Relaxed structures: Y21Se13Cl

A second Cl atom was put on Se sites at different distances from the first, in Cl-doped Y3Se2. All runs used one cell of 35 atoms, in which the atoms and the lattice relaxed.

Y21Se13Cl (P3), relaxed in r2SCAN:
{"group": "P3", "cell": {"a": 10.325, "c": 10.02}, "sites": [["Cl", "1a", 0, 0, 0.8402], ["Se", "1b", "1/3", "2/3", 0.172], ["Se", "3d", 0.0477, 0.2372, 0.1729], ["Se", "3d", 0.1421, 0.7163, 0.8256], ["Se", "3d", 0.4254, 0.1421, 0.825], ["Se", "3d", 0.4789, 0.3833, 0.1755], ["Y", "1a", 0, 0, 0.3611], ["Y", "1b", "1/3", "2/3", 0.6414], ["Y", "1c", "2/3", "1/3", 0.9983], ["Y", "3d", 0.0481, 0.2376, 0.6362], ["Y", "3d", 0.0946, 0.476, 0.9989], ["Y", "3d", 0.1439, 0.7148, 0.3572], ["Y", "3d", 0.2454, 0.1964, 0.0065], ["Y", "3d", 0.4266, 0.1422, 0.3571], ["Y", "3d", 0.4761, 0.3814, 0.6409]]}

Y21Se13Cl (P3), relaxed in PBEsol:
{"group": "P3", "cell": {"a": 10.184, "c": 9.866}, "sites": [["Cl", "1c", "2/3", "1/3", 0.1657], ["Se", "1b", "1/3", "2/3", 0.8258], ["Se", "3d", 0.049, 0.8114, 0.8236], ["Se", "3d", 0.0929, 0.6173, 0.1759], ["Se", "3d", 0.2409, 0.0495, 0.1767], ["Se", "3d", 0.4768, 0.0957, 0.8251], ["Y", "1a", 0, 0, 0.0021], ["Y", "1b", "1/3", "2/3", 0.357], ["Y", "1c", "2/3", "1/3", 0.6411], ["Y", "3d", 0.0482, 0.8094, 0.3575], ["Y", "3d", 0.0956, 0.6186, 0.6434], ["Y", "3d", 0.1427, 0.4281, 0.001], ["Y", "3d", 0.2397, 0.0485, 0.6434], ["Y", "3d", 0.4234, 0.2847, 0.9951], ["Y", "3d", 0.4787, 0.0976, 0.3611]]}

Y21Se13Cl (P3), relaxed in r2SCAN+rVV10:
{"group": "P3", "cell": {"a": 10.282, "c": 9.983}, "sites": [["Cl", "1c", "2/3", "1/3", 0.1612], ["Se", "1b", "1/3", "2/3", 0.8275], ["Se", "3d", 0.0497, 0.8121, 0.8246], ["Se", "3d", 0.0925, 0.6171, 0.1746], ["Se", "3d", 0.2412, 0.0499, 0.1752], ["Se", "3d", 0.477, 0.096, 0.8267], ["Y", "1a", 0, 0, 0.0019], ["Y", "1b", "1/3", "2/3", 0.3584], ["Y", "1c", "2/3", "1/3", 0.6391], ["Y", "3d", 0.0481, 0.8095, 0.359], ["Y", "3d", 0.0957, 0.6186, 0.6428], ["Y", "3d", 0.1427, 0.428, 0.0011], ["Y", "3d", 0.2399, 0.0489, 0.6428], ["Y", "3d", 0.422, 0.2845, 0.9941], ["Y", "3d", 0.4776, 0.0964, 0.3632]]}

Y21Se12Cl2 (P1), close pair, relaxed in r2SCAN:
35
Lattice="0.0008 0.001 -10.0529 9.7263 -3.3657 -0.0005 -7.7827 -6.736 0.0013" pbc="T T T"
Y -3.889 -6.801 -9.995
Y -0.054 -6.691 -9.995
Y -1.89 -3.327 -10.004
Y 0.004 -0.075 -10.001
Y 3.888 -6.664 -9.909
Se 0.007 -8.972 -8.335
Se -5.84 -5.607 -8.32
Se -1.978 -5.596 -8.299
Se 1.922 -5.6 -8.289
Se 5.863 -5.602 -8.287
Se 0.026 -2.258 -8.272
Se 3.892 -2.271 -8.307
Y -1.941 -7.866 -6.477
Y -0.015 -4.502 -6.473
Y 3.893 -4.497 -6.474
Y 7.792 -4.464 -6.475
Y 1.963 -1.104 -6.472
Y 1.939 -7.863 -6.436
Y -3.91 -4.492 -6.435
Y -0.011 -8.974 -3.67
Y -5.845 -5.597 -3.707
Y -1.94 -5.63 -3.678
Y 1.947 -5.619 -3.671
Y 5.839 -5.613 -3.669
Y 0.002 -2.243 -3.62
Y 3.9 -2.247 -3.617
Se -1.932 -7.836 -1.755
Se 3.888 -4.55 -1.764
Se -0.018 -4.512 -1.769
Se 7.783 -4.485 -1.768
Se 1.952 -1.067 -1.771
Cl 1.978 -7.856 -1.611
Cl -3.93 -4.488 -1.614
Y 1.941 -3.365 -0.031
Y 5.832 -3.375 -0.022

Y21Se12Cl2 (P1), close pair, relaxed in PBEsol:
35
Lattice="0.0003 0.0017 -9.8851 9.5922 -3.3176 0.0003 -7.6761 -6.6418 0.0014" pbc="T T T"
Y -1.88 -3.293 -9.859
Y -0.001 -0.048 -9.85
Y -3.835 -6.683 -9.842
Y -0.039 -6.609 -9.842
Y 3.835 -6.594 -9.785
Se -0.001 -8.848 -8.167
Se -5.761 -5.531 -8.157
Se 3.835 -2.229 -8.153
Se -1.939 -5.52 -8.143
Se 1.905 -5.521 -8.142
Se 5.773 -5.527 -8.141
Se 0.016 -2.222 -8.134
Y -1.918 -7.752 -6.364
Y -0.01 -4.436 -6.361
Y 3.839 -4.434 -6.363
Y 7.68 -4.408 -6.363
Y 1.929 -1.091 -6.362
Y 1.913 -7.75 -6.344
Y -3.854 -4.428 -6.342
Y 0.01 -8.835 -3.57
Y 1.921 -5.56 -3.576
Y 5.758 -5.554 -3.572
Y -5.765 -5.5 -3.604
Y -1.939 -5.535 -3.576
Y 0.005 -2.209 -3.537
Y 3.846 -2.218 -3.533
Se -0.012 -4.447 -1.757
Se 7.674 -4.419 -1.753
Se 1.925 -1.056 -1.754
Se -1.908 -7.73 -1.74
Se 3.837 -4.473 -1.749
Cl -3.862 -4.431 -1.651
Cl 1.936 -7.745 -1.646
Y 1.916 -3.317 -0.035
Y 5.752 -3.325 -0.02

Y21Se12Cl2 (P1), close pair, relaxed in r2SCAN+rVV10:
35
Lattice="0.0008 0.0012 -10.0085 9.6854 -3.3508 -0.0004 -7.7503 -6.7073 0.0015" pbc="T T T"
Y -3.872 -6.764 -9.957
Y -0.049 -6.667 -9.955
Y -1.888 -3.318 -9.97
Y 0.002 -0.065 -9.963
Y 3.872 -6.644 -9.881
Se 0.004 -8.934 -8.291
Se -5.816 -5.583 -8.278
Se -1.967 -5.572 -8.259
Se 1.917 -5.576 -8.253
Se 5.835 -5.58 -8.252
Se 3.874 -2.258 -8.268
Se 0.023 -2.247 -8.24
Y -1.934 -7.83 -6.444
Y 1.932 -7.828 -6.408
Y -3.893 -4.472 -6.406
Y -0.013 -4.481 -6.441
Y 3.877 -4.479 -6.442
Y 7.758 -4.448 -6.443
Y 1.952 -1.1 -6.44
Y -5.82 -5.565 -3.677
Y -0.002 -8.931 -3.641
Y -1.943 -5.598 -3.648
Y 1.939 -5.602 -3.645
Y 5.815 -5.597 -3.642
Y 0.003 -2.233 -3.599
Y 3.883 -2.238 -3.595
Se -0.016 -4.493 -1.765
Se 3.873 -4.527 -1.759
Se 7.75 -4.464 -1.763
Se 1.943 -1.062 -1.765
Se -1.924 -7.803 -1.75
Cl 1.964 -7.822 -1.624
Cl -3.909 -4.471 -1.627
Y 5.807 -3.359 -0.022
Y 1.934 -3.35 -0.034

Y21Se12Cl2 (P-1), middle pair, relaxed in r2SCAN:
{"group": "P-1", "cell": {"a": 10.043, "b": 10.284, "c": 10.286, "alpha": 60.02, "beta": 89.94, "gamma": 89.96}, "sites": [["Cl", "2i", 0.161, 0.8079, 0.9518], ["Se", "2i", 0.1726, 0.5257, 0.3781], ["Se", "2i", 0.1742, 0.2358, 0.8106], ["Se", "2i", 0.1742, 0.384, 0.0944], ["Se", "2i", 0.1749, 0.952, 0.2351], ["Se", "2i", 0.1759, 0.6708, 0.6664], ["Se", "2i", 0.1767, 0.0919, 0.5305], ["Y", "1a", 0, 0, 0], ["Y", "2i", 0, 0.7153, 0.4287], ["Y", "2i", 0.0081, 0.4347, 0.8521], ["Y", "2i", 0.0093, 0.1411, 0.2928], ["Y", "2i", 0.3576, 0.4758, 0.6187], ["Y", "2i", 0.358, 0.3337, 0.3335], ["Y", "2i", 0.3583, 0.9059, 0.4738], ["Y", "2i", 0.3616, 0.1911, 0.0469], ["Y", "2i", 0.3622, 0.7607, 0.1898], ["Y", "2i", 0.3623, 0.0461, 0.7657], ["Y", "2i", 0.3629, 0.6187, 0.9048]]}

Y21Se12Cl2 (P-1), middle pair, relaxed in PBEsol:
{"group": "P-1", "cell": {"a": 9.881, "b": 10.143, "c": 10.144, "alpha": 60.01, "beta": 89.96, "gamma": 89.97}, "sites": [["Cl", "2i", 0.1663, 0.809, 0.9518], ["Se", "2i", 0.1747, 0.5255, 0.3786], ["Se", "2i", 0.176, 0.2362, 0.81], ["Se", "2i", 0.1764, 0.3839, 0.0945], ["Se", "2i", 0.1765, 0.6696, 0.6671], ["Se", "2i", 0.1769, 0.9515, 0.2359], ["Se", "2i", 0.1776, 0.0923, 0.5292], ["Y", "1a", 0, 0, 0], ["Y", "2i", 0, 0.285, 0.5713], ["Y", "2i", 0.0062, 0.4324, 0.854], ["Y", "2i", 0.008, 0.1416, 0.2905], ["Y", "2i", 0.3566, 0.476, 0.6189], ["Y", "2i", 0.357, 0.3335, 0.3338], ["Y", "2i", 0.3574, 0.9053, 0.4744], ["Y", "2i", 0.359, 0.1913, 0.0469], ["Y", "2i", 0.3601, 0.7614, 0.188], ["Y", "2i", 0.3603, 0.0448, 0.7665], ["Y", "2i", 0.3609, 0.6202, 0.905]]}

Y21Se12Cl2 (P-1), middle pair, relaxed in r2SCAN+rVV10:
{"group": "P-1", "cell": {"a": 10.002, "b": 10.242, "c": 10.243, "alpha": 60.01, "beta": 89.94, "gamma": 89.96}, "sites": [["Cl", "2i", 0.1625, 0.8082, 0.9516], ["Se", "2i", 0.1731, 0.5257, 0.3782], ["Se", "2i", 0.1745, 0.2359, 0.8105], ["Se", "2i", 0.1747, 0.384, 0.0944], ["Se", "2i", 0.1753, 0.9518, 0.2353], ["Se", "2i", 0.1757, 0.6704, 0.6667], ["Se", "2i", 0.1766, 0.092, 0.5301], ["Y", "1a", 0, 0, 0], ["Y", "2i", 0, 0.2849, 0.5713], ["Y", "2i", 0.0073, 0.4338, 0.8528], ["Y", "2i", 0.0088, 0.1413, 0.2919], ["Y", "2i", 0.3576, 0.4759, 0.6188], ["Y", "2i", 0.358, 0.3336, 0.3336], ["Y", "2i", 0.3582, 0.9058, 0.474], ["Y", "2i", 0.3612, 0.1911, 0.0469], ["Y", "2i", 0.3617, 0.0456, 0.766], ["Y", "2i", 0.3617, 0.7611, 0.1891], ["Y", "2i", 0.3624, 0.6193, 0.9048]]}

Y21Se12Cl2 (P-3), far pair, relaxed in r2SCAN:
{"group": "P-3", "cell": {"a": 10.288, "c": 10.048}, "sites": [["Cl", "2d", "1/3", "2/3", 0.1583], ["Se", "6g", 0.0524, 0.2409, 0.1768], ["Se", "6g", 0.0932, 0.4762, 0.8265], ["Y", "1a", 0, 0, 0], ["Y", "2d", "1/3", "2/3", 0.6386], ["Y", "6g", 0.0497, 0.2407, 0.6418], ["Y", "6g", 0.0962, 0.4781, 0.3628], ["Y", "6g", 0.1367, 0.7163, 0.9924]]}

Y21Se12Cl2 (P-3), far pair, relaxed in PBEsol:
{"group": "P-3", "cell": {"a": 10.145, "c": 9.887}, "sites": [["Cl", "2d", "1/3", "2/3", 0.8352], ["Se", "6g", 0.0511, 0.2405, 0.8224], ["Se", "6g", 0.0931, 0.476, 0.1755], ["Y", "1a", 0, 0, 0], ["Y", "2d", "1/3", "2/3", 0.3588], ["Y", "6g", 0.0494, 0.2403, 0.3573], ["Y", "6g", 0.0977, 0.4792, 0.6394], ["Y", "6g", 0.1387, 0.7156, 0.006]]}

Y21Se12Cl2 (P-3), far pair, relaxed in r2SCAN+rVV10:
{"group": "P-3", "cell": {"a": 10.245, "c": 10.007}, "sites": [["Cl", "2d", "1/3", "2/3", 0.8399], ["Se", "6g", 0.0519, 0.8111, 0.8232], ["Se", "6g", 0.0933, 0.6171, 0.1739], ["Y", "1a", 0, 0, 0], ["Y", "2d", "1/3", "2/3", 0.3612], ["Y", "6g", 0.0496, 0.8091, 0.3582], ["Y", "6g", 0.0968, 0.6182, 0.6378], ["Y", "6g", 0.1374, 0.4214, 0.0068]]}
